SrTm2Fe6As6 (Immm)

The starting structure is that of SrNi2P2 (Immm), with the Sr on one of its sites replaced by Tm, Ni replaced by Fe, and P replaced by As.

VASP relaxed the atoms and the lattice in PBE, with PBE PAW potentials (Fe_pv, As, Sr_sv, Tm_3), a 520 eV cutoff, Gaussian smearing of 0.1 eV and 7×7×7 k-points along the computed cell's own vectors. The spins are collinear and spin–orbit coupling is left out, so no moment has an orbital part. An atom's moment is the part within a sphere round it, so the atoms' moments needn't add up to the cell's.

Computing times, on virtual CPUs of a shared server
Method | k-points | Work | Runs | Total CPU time
PBE (VASP) | 7×7×7 | 1 cell of 15 atoms, relaxed | 4 | 12 h
A total includes any relaxation, mostly from another method's geometry, and further runs for band edges, spin states, other properties or references, whose cells and meshes can differ.

The 4f electrons of Tm are frozen in the core, as in Tm³⁺, so no computed moment includes theirs. By Hund's rules the free ion has 7 μB, from spin and orbit together, and a crystal's field can lower that. The PBE formation energy is against the pure elements, each relaxed by the same method, and has no fitted corrections. In a test on known compounds, such values lay typically 0.05 eV per atom from measured enthalpies, and over 0.18 in one case of ten. It doesn't show whether the crystal is stable against other compounds.

The crystal is orthorhombic (Immm). Its 15-atom cell in POSCAR format:
SrTm2Fe6As6
1.0
3.9831 0 0
-1.9916 5.0801 5.9925
1.9916 -5.0801 5.9925
Fe As Sr Tm
6 6 1 2
Direct
0.7439 0.5767 0.0889
0.7608 0.2608 0.7392
0.2392 0.7392 0.2608
0.2561 0.0889 0.5767
0.2561 0.4233 0.9111
0.7439 0.9111 0.4233
0.6382 0.3035 0.0271
0.3618 0.6965 0.9729
0.6382 0.9729 0.6965
0.3708 0.3708 0.6292
0.3618 0.0271 0.3035
0.6292 0.6292 0.3708
0 0 0
0 0.3314 0.3314
0 0.6686 0.6686

Spin moments in μB, without the 4f electrons of Tm, in the same order of atoms:
PBE: 0.00 0.00 0.00 0.00 0.00 0.00 0.00 0.00 0.00 0.00 0.00 0.00 0.00 0.00 0.00

Property | Method and value
Net spin moment of the 15-atom cell, without the 4f electrons of Tm | PBE gives 0.00 μB
Formation energy | PBE gives −0.552 eV/atom
Volume | PBE gives 16.17 Å³ per atom

In PBE the state given has no atom with a moment of 0.1 μB or more, and no gap or one of under 0.1 eV. Its spins started with sizes of 3 μB on Fe. The crystal was first relaxed from a start with parallel spins, and two other patterns of signs were then tried at that geometry. Both ended with much the same moments as the first. An order that wasn't tried may lie lower. The relaxation kept the symmetry of the atoms and their starting spins. Any distortions of under 0.02 Å were then averaged out.